Relaxed structures: V2O5

A uniaxial stress strained a sheet of V2O5 along a shortest lattice vector. Positive strain is tensile. The atoms and the rest of the lattice relaxed, so that the only stress is the imposed one.

A sheet of V2O5, relaxed in PBE:
14
Lattice="0 -11.2884 0 3.5839 0 0 0 0 17.1602" pbc="T T F"
O 1.792 -7.475 6.345
O 1.792 -3.813 6.345
V 1.792 -7.379 7.917
V 1.792 -3.91 7.917
O 1.792 -5.644 8.356
O 0 -7.696 8.452
O 0 -3.592 8.452
O 1.792 -9.236 8.708
O 1.792 -2.052 8.708
O 0 0 8.804
V 0 -9.554 9.244
V 0 -1.735 9.244
O 0 -9.458 10.815
O 0 -1.831 10.815

A sheet of V2O5, -1.5% uniaxial strain along a shortest lattice vector, relaxed in PBE:
14
Lattice="0 -11.4439 0 3.53 0 0 0 0 17.1602" pbc="T T F"
O 1.765 -7.522 6.377
O 1.765 -3.922 6.377
V 1.765 -7.454 7.95
V 1.765 -3.99 7.95
O 1.765 -5.722 8.401
O 0 -7.792 8.513
O 0 -3.652 8.513
O 1.765 -9.374 8.647
O 1.765 -2.07 8.647
O 0 0 8.759
V 0 -9.712 9.211
V 0 -1.732 9.211
O 0 -9.644 10.784
O 0 -1.8 10.784

A sheet of V2O5, +1.5% uniaxial strain along a shortest lattice vector, relaxed in PBE:
14
Lattice="0 -11.1623 0 3.6375 0 0 0 0 17.1602" pbc="T T F"
O 1.819 -7.416 6.335
O 1.819 -3.746 6.335
V 1.819 -7.314 7.906
V 1.819 -3.848 7.906
O 0 -7.618 8.411
O 1.819 -5.581 8.353
O 0 -3.544 8.411
O 1.819 -9.125 8.749
O 1.819 -2.037 8.749
O 0 0 8.808
V 0 -9.43 9.254
V 0 -1.733 9.254
O 0 -9.327 10.825
O 0 -1.835 10.825

A sheet of V2O5, +3% uniaxial strain along a shortest lattice vector, relaxed in PBE:
14
Lattice="0 -11.0452 0 3.6913 0 0 0 0 17.1602" pbc="T T F"
O 1.846 -7.362 6.33
O 1.846 -3.683 6.33
V 1.846 -7.253 7.9
V 1.846 -3.792 7.9
O 0 -7.544 8.378
O 1.846 -5.523 8.354
O 0 -3.501 8.378
O 1.846 -9.024 8.783
O 1.846 -2.021 8.783
O 0 0 8.807
V 0 -9.314 9.26
V 0 -1.731 9.26
O 0 -9.206 10.83
O 0 -1.839 10.83

A sheet of V2O5, +3% uniaxial strain along a shortest lattice vector, other dimensions held, relaxed in PBE:
14
Lattice="0 -11.2889 0 3.6913 0 0 0 0 17.1602" pbc="T T F"
O 1.846 -7.409 6.403
O 1.846 -3.88 6.403
V 1.846 -7.374 7.975
V 1.846 -3.915 7.975
O 0 -7.707 8.44
O 0 -3.582 8.44
O 1.846 -5.644 8.473
O 1.846 -9.227 8.72
O 1.846 -2.062 8.72
O 0 0 8.687
V 0 -9.56 9.185
V 0 -1.729 9.185
O 0 -9.524 10.757
O 0 -1.765 10.757
